Relaxed structures: Cd3Hg3Se5Te

In Cd3Hg3Se5Te, every Cd atom was replaced by Mg, Zn or Pb. Each began in the structure of Cd3Hg3Se5Te, and the atoms and the lattice relaxed within its symmetry.

Cd3Hg3Se5Te (P3m1), relaxed in AM05 (VASP):
{"group": "P3m1", "cell": {"a": 4.389, "c": 21.491}, "sites": [["Cd", "1a", 0, 0, 0.3317], ["Cd", "1a", 0, 0, 0.8425], ["Cd", "1b", "1/3", "2/3", 0.0051], ["Hg", "1b", "1/3", "2/3", 0.4947], ["Hg", "1c", "2/3", "1/3", 0.1681], ["Hg", "1c", "2/3", "1/3", 0.6583], ["Se", "1a", 0, 0, 0.2082], ["Se", "1b", "1/3", "2/3", 0.3703], ["Se", "1b", "1/3", "2/3", 0.8813], ["Se", "1c", "2/3", "1/3", 0.0435], ["Se", "1c", "2/3", "1/3", 0.5354], ["Te", "1a", 0, 0, 0.7108]]}

Mg3Hg3Se5Te (P3m1), relaxed in r2SCAN (our DFT code):
{"group": "P3m1", "cell": {"a": 4.347, "c": 21.212}, "sites": [["Hg", "1b", "1/3", "2/3", 0.4914], ["Hg", "1c", "2/3", "1/3", 0.1665], ["Hg", "1c", "2/3", "1/3", 0.6592], ["Mg", "1a", 0, 0, 0.3311], ["Mg", "1a", 0, 0, 0.8485], ["Mg", "1b", "1/3", "2/3", 0.006], ["Se", "1a", 0, 0, 0.2093], ["Se", "1b", "1/3", "2/3", 0.3645], ["Se", "1b", "1/3", "2/3", 0.8836], ["Se", "1c", "2/3", "1/3", 0.0396], ["Se", "1c", "2/3", "1/3", 0.5347], ["Te", "1a", 0, 0, 0.7157]]}

Mg3Hg3Se5Te (P3m1), relaxed in AM05 (VASP):
{"group": "P3m1", "cell": {"a": 4.349, "c": 21.14}, "sites": [["Hg", "1b", "1/3", "2/3", 0.4921], ["Hg", "1c", "2/3", "1/3", 0.1668], ["Hg", "1c", "2/3", "1/3", 0.6596], ["Mg", "1a", 0, 0, 0.3314], ["Mg", "1a", 0, 0, 0.848], ["Mg", "1b", "1/3", "2/3", 0.0059], ["Se", "1a", 0, 0, 0.2088], ["Se", "1b", "1/3", "2/3", 0.3652], ["Se", "1b", "1/3", "2/3", 0.8829], ["Se", "1c", "2/3", "1/3", 0.0399], ["Se", "1c", "2/3", "1/3", 0.5348], ["Te", "1a", 0, 0, 0.7146]]}

Mg3Hg3Se5Te (P3m1), relaxed in LDA (CP2K):
{"group": "P3m1", "cell": {"a": 4.31, "c": 20.926}, "sites": [["Hg", "1b", "1/3", "2/3", 0.4922], ["Hg", "1c", "2/3", "1/3", 0.1678], ["Hg", "1c", "2/3", "1/3", 0.6581], ["Mg", "1a", 0, 0, 0.3315], ["Mg", "1a", 0, 0, 0.8473], ["Mg", "1b", "1/3", "2/3", 0.0069], ["Se", "1a", 0, 0, 0.2086], ["Se", "1b", "1/3", "2/3", 0.3656], ["Se", "1b", "1/3", "2/3", 0.8833], ["Se", "1c", "2/3", "1/3", 0.0411], ["Se", "1c", "2/3", "1/3", 0.5339], ["Te", "1a", 0, 0, 0.7137]]}

Zn3Hg3Se5Te (P3m1), relaxed in r2SCAN (our DFT code):
{"group": "P3m1", "cell": {"a": 4.214, "c": 21.023}, "sites": [["Hg", "1b", "1/3", "2/3", 0.4875], ["Hg", "1c", "2/3", "1/3", 0.162], ["Hg", "1c", "2/3", "1/3", 0.6621], ["Se", "1a", 0, 0, 0.2117], ["Se", "1b", "1/3", "2/3", 0.3614], ["Se", "1b", "1/3", "2/3", 0.8851], ["Se", "1c", "2/3", "1/3", 0.0358], ["Se", "1c", "2/3", "1/3", 0.5381], ["Te", "1a", 0, 0, 0.7253], ["Zn", "1a", 0, 0, 0.3279], ["Zn", "1a", 0, 0, 0.8509], ["Zn", "1b", "1/3", "2/3", 0.0021]]}

Zn3Hg3Se5Te (P3m1), relaxed in AM05 (VASP):
{"group": "P3m1", "cell": {"a": 4.212, "c": 20.903}, "sites": [["Hg", "1b", "1/3", "2/3", 0.4883], ["Hg", "1c", "2/3", "1/3", 0.1626], ["Hg", "1c", "2/3", "1/3", 0.6625], ["Se", "1a", 0, 0, 0.2114], ["Se", "1b", "1/3", "2/3", 0.3617], ["Se", "1b", "1/3", "2/3", 0.8844], ["Se", "1c", "2/3", "1/3", 0.0359], ["Se", "1c", "2/3", "1/3", 0.5381], ["Te", "1a", 0, 0, 0.7244], ["Zn", "1a", 0, 0, 0.3282], ["Zn", "1a", 0, 0, 0.8504], ["Zn", "1b", "1/3", "2/3", 0.0021]]}

Zn3Hg3Se5Te (P3m1), relaxed in LDA (CP2K):
{"group": "P3m1", "cell": {"a": 4.154, "c": 20.692}, "sites": [["Hg", "1b", "1/3", "2/3", 0.4873], ["Hg", "1c", "2/3", "1/3", 0.1622], ["Hg", "1c", "2/3", "1/3", 0.6616], ["Se", "1a", 0, 0, 0.2115], ["Se", "1b", "1/3", "2/3", 0.3611], ["Se", "1b", "1/3", "2/3", 0.8851], ["Se", "1c", "2/3", "1/3", 0.0359], ["Se", "1c", "2/3", "1/3", 0.5375], ["Te", "1a", 0, 0, 0.7254], ["Zn", "1a", 0, 0, 0.3282], ["Zn", "1a", 0, 0, 0.8513], ["Zn", "1b", "1/3", "2/3", 0.0027]]}

Pb3Hg3Se5Te (P3m1), unstable to distortion according to a learned potential, relaxed in PBEsol (our DFT code):
{"group": "P3m1", "cell": {"a": 4.419, "c": 24.411}, "sites": [["Hg", "1b", "1/3", "2/3", 0.5027], ["Hg", "1c", "2/3", "1/3", 0.1765], ["Hg", "1c", "2/3", "1/3", 0.6417], ["Pb", "1a", 0, 0, 0.3355], ["Pb", "1a", 0, 0, 0.825], ["Pb", "1b", "1/3", "2/3", 0.0092], ["Se", "1a", 0, 0, 0.2064], ["Se", "1b", "1/3", "2/3", 0.39], ["Se", "1b", "1/3", "2/3", 0.8809], ["Se", "1c", "2/3", "1/3", 0.0634], ["Se", "1c", "2/3", "1/3", 0.532], ["Te", "1a", 0, 0, 0.6865]]}

Pb3Hg3Se5Te (P3m1), unstable to distortion according to a learned potential, relaxed in AM05 (VASP):
{"group": "P3m1", "cell": {"a": 4.455, "c": 24.483}, "sites": [["Hg", "1b", "1/3", "2/3", 0.5027], ["Hg", "1c", "2/3", "1/3", 0.1767], ["Hg", "1c", "2/3", "1/3", 0.6424], ["Pb", "1a", 0, 0, 0.3359], ["Pb", "1a", 0, 0, 0.8256], ["Pb", "1b", "1/3", "2/3", 0.0095], ["Se", "1a", 0, 0, 0.2063], ["Se", "1b", "1/3", "2/3", 0.3894], ["Se", "1b", "1/3", "2/3", 0.8805], ["Se", "1c", "2/3", "1/3", 0.0628], ["Se", "1c", "2/3", "1/3", 0.5321], ["Te", "1a", 0, 0, 0.6862]]}

Pb3Hg3Se5Te (P3m1), unstable to distortion according to a learned potential, relaxed in SG4 (VASP):
{"group": "P3m1", "cell": {"a": 4.425, "c": 24.444}, "sites": [["Hg", "1b", "1/3", "2/3", 0.5027], ["Hg", "1c", "2/3", "1/3", 0.1764], ["Hg", "1c", "2/3", "1/3", 0.6419], ["Pb", "1a", 0, 0, 0.3356], ["Pb", "1a", 0, 0, 0.8251], ["Pb", "1b", "1/3", "2/3", 0.0091], ["Se", "1a", 0, 0, 0.2065], ["Se", "1b", "1/3", "2/3", 0.3899], ["Se", "1b", "1/3", "2/3", 0.8809], ["Se", "1c", "2/3", "1/3", 0.0632], ["Se", "1c", "2/3", "1/3", 0.5321], ["Te", "1a", 0, 0, 0.6867]]}

Pb3Hg3Se5Te (P3m1), unstable to distortion according to a learned potential, relaxed in LDA (CP2K):
{"group": "P3m1", "cell": {"a": 4.354, "c": 24.234}, "sites": [["Hg", "1b", "1/3", "2/3", 0.5016], ["Hg", "1c", "2/3", "1/3", 0.1757], ["Hg", "1c", "2/3", "1/3", 0.6414], ["Pb", "1a", 0, 0, 0.335], ["Pb", "1a", 0, 0, 0.8259], ["Pb", "1b", "1/3", "2/3", 0.0089], ["Se", "1a", 0, 0, 0.2069], ["Se", "1b", "1/3", "2/3", 0.3892], ["Se", "1b", "1/3", "2/3", 0.8818], ["Se", "1c", "2/3", "1/3", 0.0631], ["Se", "1c", "2/3", "1/3", 0.5322], ["Te", "1a", 0, 0, 0.6883]]}

Mg3Hg3Se5Te (P3m1), held on the lattice of Cd3Hg3Se5Te, relaxed in r2SCAN (our DFT code):
{"group": "P3m1", "cell": {"a": 4.404, "c": 21.558}, "sites": [["Hg", "1b", "1/3", "2/3", 0.4918], ["Hg", "1c", "2/3", "1/3", 0.1667], ["Hg", "1c", "2/3", "1/3", 0.6591], ["Mg", "1a", 0, 0, 0.331], ["Mg", "1a", 0, 0, 0.8478], ["Mg", "1b", "1/3", "2/3", 0.0057], ["Se", "1a", 0, 0, 0.2093], ["Se", "1b", "1/3", "2/3", 0.3653], ["Se", "1b", "1/3", "2/3", 0.8835], ["Se", "1c", "2/3", "1/3", 0.0401], ["Se", "1c", "2/3", "1/3", 0.5349], ["Te", "1a", 0, 0, 0.7147]]}

Mg3Hg3Se5Te (P3m1), held on the lattice of Cd3Hg3Se5Te, relaxed in AM05 (VASP):
{"group": "P3m1", "cell": {"a": 4.389, "c": 21.491}, "sites": [["Hg", "1b", "1/3", "2/3", 0.4923], ["Hg", "1c", "2/3", "1/3", 0.1668], ["Hg", "1c", "2/3", "1/3", 0.6593], ["Mg", "1a", 0, 0, 0.3312], ["Mg", "1a", 0, 0, 0.8472], ["Mg", "1b", "1/3", "2/3", 0.0057], ["Se", "1a", 0, 0, 0.2089], ["Se", "1b", "1/3", "2/3", 0.3662], ["Se", "1b", "1/3", "2/3", 0.8831], ["Se", "1c", "2/3", "1/3", 0.0406], ["Se", "1c", "2/3", "1/3", 0.5352], ["Te", "1a", 0, 0, 0.7137]]}

Mg3Hg3Se5Te (P3m1), held on the lattice of Cd3Hg3Se5Te, relaxed in LDA (CP2K):
{"group": "P3m1", "cell": {"a": 4.334, "c": 21.226}, "sites": [["Hg", "1b", "1/3", "2/3", 0.4921], ["Hg", "1c", "2/3", "1/3", 0.1676], ["Hg", "1c", "2/3", "1/3", 0.6576], ["Mg", "1a", 0, 0, 0.3314], ["Mg", "1a", 0, 0, 0.8471], ["Mg", "1b", "1/3", "2/3", 0.0067], ["Se", "1a", 0, 0, 0.2087], ["Se", "1b", "1/3", "2/3", 0.3664], ["Se", "1b", "1/3", "2/3", 0.8837], ["Se", "1c", "2/3", "1/3", 0.0417], ["Se", "1c", "2/3", "1/3", 0.5341], ["Te", "1a", 0, 0, 0.7131]]}
